Computed properties of BaCu2P2 (I4/mmm)

The starting structure is a calculated one from the Alexandria database (agm002177700).

Our DFT code relaxed the cell in r2SCAN, with our DFT code's soft PAW datasets, plane waves to 500 eV, Gaussian smearing of 0.1 eV. That geometry also served for the hybrid HSE06 (our DFT code). A copy was also relaxed with PBEsol (our DFT code) and the machine-learned potential MACE-MPA-0.

Computing times, on virtual CPUs of a shared AMD EPYC server
Method | k-points | One run
r2SCAN (our DFT code) | 9×9×9 | 41 s on 1 CPU
r2SCAN (GPAW) | 9×9×9 | not given
PBEsol (our DFT code) | 9×9×9 | 23 s on 1 CPU
r2SCAN+SOC (our DFT code) | 9×9×9 | 72 s on 1 CPU
HSE06 (our DFT code) | 9×9×9 | 63 s on 8 CPUs
MACE-MPA-0 | n/a | under 1 s on 1 CPU
One run is the wall time to compute the 5-atom cell from scratch, at fixed geometry with those k-points, plus any analysis of its bands, orbitals and charges, which differs between methods.

The formation energy's elemental references include orthorhombic P. HSE06 tends to make a metal's bands too wide and its moments too large, so a GGA is often nearer to measurement. The density of states is a broadened average over interpolated bands, and can be 20% or more from the value at the Fermi level itself.

The crystal is tetragonal (I4/mmm). Its primitive cell in extended XYZ format, in Å:
5
Lattice="0 -3.9864 0 -3.9864 0 0 1.9932 -1.9932 -6.058" pbc="T T T"
P -1.993 -1.993 -1.803
P 0 -3.986 -4.255
Cu -1.993 -3.986 -3.029
Cu 0 -1.993 -3.029
Ba 0 0 0

Formation energy (eV/atom): r2SCAN gives −0.641, PBEsol gives −0.591, MACE-MPA-0 gives −0.516
Volume per atom (Å³): r2SCAN gives 19.25, PBEsol gives 18.38, MACE-MPA-0 gives 19.70
Bulk modulus (GPa): PBEsol gives 75, MACE-MPA-0 gives 58
Density of states at E_F (states/eV per atom): r2SCAN gives 0.50, HSE06 gives 0.42, PBEsol gives 0.49
Shear modulus (GPa): PBEsol gives 40, MACE-MPA-0 gives 28
Debye temperature from elasticity (K): PBEsol gives 329, MACE-MPA-0 gives 277
Highest phonon at Γ (cm⁻¹): PBEsol gives 291, MACE-MPA-0 gives 237

It has no band gap in r2SCAN, and the states at the Fermi level are mainly P p and Cu d. It has none in HSE06 either.

At 0 K, PBEsol finds no imaginary vibration at the zone centre.